Relaxed structures: Ti6O

Biaxial strain was applied to Ti6O in the (10-10) plane. Positive strain is tensile. The atoms and the rest of the lattice relaxed, so that the only stress is the imposed one.

Ti6O (P-31c), +1.2% biaxial strain in the (10-10) plane, relaxed in r2SCAN (VASP):
{"group": "C2/c", "cell": {"a": 5.171, "b": 8.724, "c": 9.576, "beta": 90.0}, "sites": [["O", "4e", 0, 0.3345, 0.75], ["Ti", "8f", 0.1521, 0.1667, 0.6167], ["Ti", "8f", 0.1581, 0.499, 0.1179], ["Ti", "8f", 0.1698, 0.1664, 0.1215]]}

Ti6O (P-31c), +1.2% biaxial strain in the (10-10) plane, relaxed in PBEsol (VASP):
{"group": "C2/c", "cell": {"a": 5.111, "b": 8.632, "c": 9.484, "beta": 90.0}, "sites": [["O", "4e", 0, 0.3343, 0.75], ["Ti", "8f", 0.154, 0.1667, 0.6174], ["Ti", "8f", 0.1589, 0.499, 0.1184], ["Ti", "8f", 0.1689, 0.1662, 0.1217]]}

Ti6O (P-31c), +2.4% biaxial strain in the (10-10) plane, relaxed in r2SCAN (VASP):
{"group": "C2/c", "cell": {"a": 5.232, "b": 8.635, "c": 9.689, "beta": 90.0}, "sites": [["O", "4e", 0, 0.335, 0.75], ["Ti", "8f", 0.1452, 0.1657, 0.6152], ["Ti", "8f", 0.1529, 0.4972, 0.1172], ["Ti", "8f", 0.17, 0.1662, 0.1231]]}

Ti6O (P-31c), +2.4% biaxial strain in the (10-10) plane, relaxed in PBEsol (VASP):
{"group": "C2/c", "cell": {"a": 5.172, "b": 8.544, "c": 9.596, "beta": 90.0}, "sites": [["O", "4e", 0, 0.3349, 0.75], ["Ti", "8f", 0.1475, 0.1659, 0.8839], ["Ti", "8f", 0.1541, 0.4973, 0.3823], ["Ti", "8f", 0.1691, 0.166, 0.3767]]}

Ti6O (P-31c), +3.6% biaxial strain in the (10-10) plane, relaxed in r2SCAN (VASP):
{"group": "C2/c", "cell": {"a": 5.294, "b": 8.553, "c": 9.803, "beta": 90.0}, "sites": [["O", "4e", 0, 0.3353, 0.75], ["Ti", "8f", 0.1393, 0.1648, 0.614], ["Ti", "8f", 0.1482, 0.4955, 0.1168], ["Ti", "8f", 0.1708, 0.1657, 0.1246]]}

Ti6O (P-31c), +3.6% biaxial strain in the (10-10) plane, relaxed in PBEsol (VASP):
{"group": "C2/c", "cell": {"a": 5.233, "b": 8.462, "c": 9.709, "beta": 90.0}, "sites": [["O", "4e", 0, 0.3352, 0.75], ["Ti", "8f", 0.1419, 0.1651, 0.6149], ["Ti", "8f", 0.1497, 0.4958, 0.1172], ["Ti", "8f", 0.1698, 0.1656, 0.1248]]}

Ti6O (P-31c), +3.6% biaxial strain in the (10-10) plane, other dimensions held, relaxed in r2SCAN (VASP):
{"group": "C2/c", "cell": {"a": 5.294, "b": 8.85, "c": 9.803, "beta": 90.0}, "sites": [["O", "4e", 0, 0.3348, 0.75], ["Ti", "8f", 0.1481, 0.1671, 0.6162], ["Ti", "8f", 0.1556, 0.4995, 0.1175], ["Ti", "8f", 0.1725, 0.1662, 0.1217]]}

Ti6O (P-31c), +3.6% biaxial strain in the (10-10) plane, other dimensions held, relaxed in PBEsol (VASP):
{"group": "C2/c", "cell": {"a": 5.233, "b": 8.748, "c": 9.709, "beta": 90.0}, "sites": [["O", "4e", 0, 0.3346, 0.75], ["Ti", "8f", 0.1497, 0.1671, 0.617], ["Ti", "8f", 0.1562, 0.4995, 0.1181], ["Ti", "8f", 0.1717, 0.166, 0.1221]]}
